Relaxed structures: La2PbI2

Biaxial strain was applied to La2PbI2 in the (001) plane. Positive strain is tensile. Indices refer to the conventional cell of the ordered crystal (C2/m). On the hexagonal axes of the simpler crystal in which La and Pb aren't told apart, (001) is of the type {0001}. The atoms and the rest of the lattice relaxed, so that the only stress is the imposed one.

La2PbI2 (R-3m), relaxed in rev-vdW-DF2 (VASP):
{"group": "R-3m", "cell": {"a": 4.631, "c": 32.382}, "sites": [["I", "6c", 0, 0, 0.2172], ["La", "6c", 0, 0, 0.3894], ["Pb", "3a", 0, 0, 0]]}

La2PbI2 (R-3m), relaxed in vdW-DF3-opt1 (Quantum ESPRESSO):
{"group": "R-3m", "cell": {"a": 4.605, "c": 32.142}, "sites": [["I", "6c", 0, 0, 0.2167], ["La", "6c", 0, 0, 0.3895], ["Pb", "3a", 0, 0, 0]]}

La2PbI2 (R-3m), relaxed in r2SCAN+rVV10 (VASP):
{"group": "R-3m", "cell": {"a": 4.648, "c": 32.559}, "sites": [["I", "6c", 0, 0, 0.2175], ["La", "6c", 0, 0, 0.3891], ["Pb", "3a", 0, 0, 0]]}

La2PbI2 (R-3m), -1% biaxial strain in the (001) plane, relaxed in HSE06+D3 (VASP):
{"group": "C2/m", "cell": {"a": 7.979, "b": 4.607, "c": 11.313, "beta": 103.59}, "sites": [["I", "4i", 0.2189, 0, 0.657], ["La", "4i", 0.1118, 0.5, 0.8356], ["Pb", "2a", 0, 0, 0]]}

La2PbI2 (R-3m), -1% biaxial strain in the (001) plane, relaxed in rev-vdW-DF2 (VASP):
{"group": "R-3m", "cell": {"a": 4.584, "c": 32.685}, "sites": [["I", "6c", 0, 0, 0.2169], ["La", "6c", 0, 0, 0.3894], ["Pb", "3a", 0, 0, 0]]}

La2PbI2 (R-3m), -1% biaxial strain in the (001) plane, relaxed in r2SCAN+D3(BJ) (VASP):
{"group": "C2/m", "cell": {"a": 7.968, "b": 4.601, "c": 11.271, "beta": 103.65}, "sites": [["I", "4i", 0.2175, 0, 0.6529], ["La", "4i", 0.111, 0.5, 0.8335], ["Pb", "2a", 0, 0, 0]]}

La2PbI2 (R-3m), -1% biaxial strain in the (001) plane, relaxed in vdW-DF3-opt1 (Quantum ESPRESSO):
{"group": "R-3m", "cell": {"a": 4.559, "c": 32.444}, "sites": [["I", "6c", 0, 0, 0.2165], ["La", "6c", 0, 0, 0.3895], ["Pb", "3a", 0, 0, 0]]}

La2PbI2 (R-3m), -0.5% biaxial strain in the (001) plane, relaxed in HSE06+D3 (VASP):
{"group": "C2/m", "cell": {"a": 8.02, "b": 4.63, "c": 11.277, "beta": 103.68}, "sites": [["I", "4i", 0.2193, 0, 0.6576], ["La", "4i", 0.112, 0.5, 0.8357], ["Pb", "2a", 0, 0, 0]]}

La2PbI2 (R-3m), -0.5% biaxial strain in the (001) plane, relaxed in rev-vdW-DF2 (VASP):
{"group": "R-3m", "cell": {"a": 4.608, "c": 32.537}, "sites": [["I", "6c", 0, 0, 0.217], ["La", "6c", 0, 0, 0.3894], ["Pb", "3a", 0, 0, 0]]}

La2PbI2 (R-3m), -0.5% biaxial strain in the (001) plane, relaxed in r2SCAN+D3(BJ) (VASP):
{"group": "C2/m", "cell": {"a": 8.009, "b": 4.624, "c": 11.228, "beta": 103.77}, "sites": [["I", "4i", 0.2177, 0, 0.6533], ["La", "4i", 0.1111, 0.5, 0.8336], ["Pb", "2a", 0, 0, 0]]}

La2PbI2 (R-3m), -0.5% biaxial strain in the (001) plane, relaxed in vdW-DF3-opt1 (Quantum ESPRESSO):
{"group": "R-3m", "cell": {"a": 4.582, "c": 32.296}, "sites": [["I", "6c", 0, 0, 0.2166], ["La", "6c", 0, 0, 0.3895], ["Pb", "3a", 0, 0, 0]]}

La2PbI2 (R-3m), -0.5% biaxial strain in the (001) plane, relaxed in r2SCAN+rVV10 (VASP):
{"group": "C2/m", "cell": {"a": 8.01, "b": 4.624, "c": 11.211, "beta": 103.73}, "sites": [["I", "4i", 0.2177, 0, 0.652], ["La", "4i", 0.111, 0.5, 0.8324], ["Pb", "2a", 0, 0, 0]]}

La2PbI2 (R-3m), +0.5% biaxial strain in the (001) plane, relaxed in HSE06+D3 (VASP):
{"group": "C2/m", "cell": {"a": 8.1, "b": 4.677, "c": 11.187, "beta": 103.89}, "sites": [["I", "4i", 0.2198, 0, 0.6583], ["La", "4i", 0.1122, 0.5, 0.8357], ["Pb", "2a", 0, 0, 0]]}

La2PbI2 (R-3m), +0.5% biaxial strain in the (001) plane, relaxed in rev-vdW-DF2 (VASP):
{"group": "R-3m", "cell": {"a": 4.654, "c": 32.235}, "sites": [["I", "6c", 0, 0, 0.2173], ["La", "6c", 0, 0, 0.3893], ["Pb", "3a", 0, 0, 0]]}

La2PbI2 (R-3m), +0.5% biaxial strain in the (001) plane, relaxed in r2SCAN+D3(BJ) (VASP):
{"group": "C2/m", "cell": {"a": 8.089, "b": 4.67, "c": 11.141, "beta": 104.01}, "sites": [["I", "4i", 0.218, 0, 0.654], ["La", "4i", 0.1112, 0.5, 0.8336], ["Pb", "2a", 0, 0, 0]]}

La2PbI2 (R-3m), +0.5% biaxial strain in the (001) plane, relaxed in vdW-DF3-opt1 (Quantum ESPRESSO):
{"group": "R-3m", "cell": {"a": 4.628, "c": 31.991}, "sites": [["I", "6c", 0, 0, 0.2169], ["La", "6c", 0, 0, 0.3895], ["Pb", "3a", 0, 0, 0]]}

La2PbI2 (R-3m), +0.5% biaxial strain in the (001) plane, relaxed in r2SCAN+rVV10 (VASP):
{"group": "C2/m", "cell": {"a": 8.09, "b": 4.671, "c": 11.132, "beta": 103.95}, "sites": [["I", "4i", 0.2182, 0, 0.653], ["La", "4i", 0.1113, 0.5, 0.8325], ["Pb", "2a", 0, 0, 0]]}

La2PbI2 (R-3m), +1% biaxial strain in the (001) plane, relaxed in HSE06+D3 (VASP):
{"group": "C2/m", "cell": {"a": 8.14, "b": 4.7, "c": 11.157, "beta": 104.0}, "sites": [["I", "4i", 0.22, 0, 0.6589], ["La", "4i", 0.1123, 0.5, 0.8359], ["Pb", "2a", 0, 0, 0]]}

La2PbI2 (R-3m), +1% biaxial strain in the (001) plane, relaxed in rev-vdW-DF2 (VASP):
{"group": "R-3m", "cell": {"a": 4.677, "c": 32.082}, "sites": [["I", "6c", 0, 0, 0.2174], ["La", "6c", 0, 0, 0.3893], ["Pb", "3a", 0, 0, 0]]}

La2PbI2 (R-3m), +1% biaxial strain in the (001) plane, relaxed in r2SCAN+D3(BJ) (VASP):
{"group": "R-3m", "cell": {"a": 4.693, "c": 32.263}, "sites": [["I", "6c", 0, 0, 0.2181], ["La", "6c", 0, 0, 0.3888], ["Pb", "3a", 0, 0, 0]]}

La2PbI2 (R-3m), +1% biaxial strain in the (001) plane, relaxed in vdW-DF3-opt1 (Quantum ESPRESSO):
{"group": "R-3m", "cell": {"a": 4.651, "c": 31.837}, "sites": [["I", "6c", 0, 0, 0.217], ["La", "6c", 0, 0, 0.3894], ["Pb", "3a", 0, 0, 0]]}

La2PbI2 (R-3m), +1% biaxial strain in the (001) plane, other dimensions held, relaxed in HSE06+D3 (VASP):
{"group": "R-3m", "cell": {"a": 4.7, "c": 32.751}, "sites": [["I", "6c", 0, 0, 0.2203], ["La", "6c", 0, 0, 0.3877], ["Pb", "3a", 0, 0, 0]]}

La2PbI2 (R-3m), +1% biaxial strain in the (001) plane, other dimensions held, relaxed in rev-vdW-DF2 (VASP):
{"group": "R-3m", "cell": {"a": 4.677, "c": 32.385}, "sites": [["I", "6c", 0, 0, 0.2181], ["La", "6c", 0, 0, 0.389], ["Pb", "3a", 0, 0, 0]]}

La2PbI2 (R-3m), +1% biaxial strain in the (001) plane, other dimensions held, relaxed in r2SCAN+D3(BJ) (VASP):
{"group": "R-3m", "cell": {"a": 4.693, "c": 32.574}, "sites": [["I", "6c", 0, 0, 0.2188], ["La", "6c", 0, 0, 0.3884], ["Pb", "3a", 0, 0, 0]]}

La2PbI2 (R-3m), +1% biaxial strain in the (001) plane, other dimensions held, relaxed in vdW-DF3-opt1 (Quantum ESPRESSO):
{"group": "R-3m", "cell": {"a": 4.651, "c": 32.136}, "sites": [["I", "6c", 0, 0, 0.2177], ["La", "6c", 0, 0, 0.3891], ["Pb", "3a", 0, 0, 0]]}

La2PbI2 (R-3m), +1% biaxial strain in the (001) plane, other dimensions held, relaxed in r2SCAN+rVV10 (VASP):
{"group": "R-3m", "cell": {"a": 4.694, "c": 32.554}, "sites": [["I", "6c", 0, 0, 0.2185], ["La", "6c", 0, 0, 0.3887], ["Pb", "3a", 0, 0, 0]]}
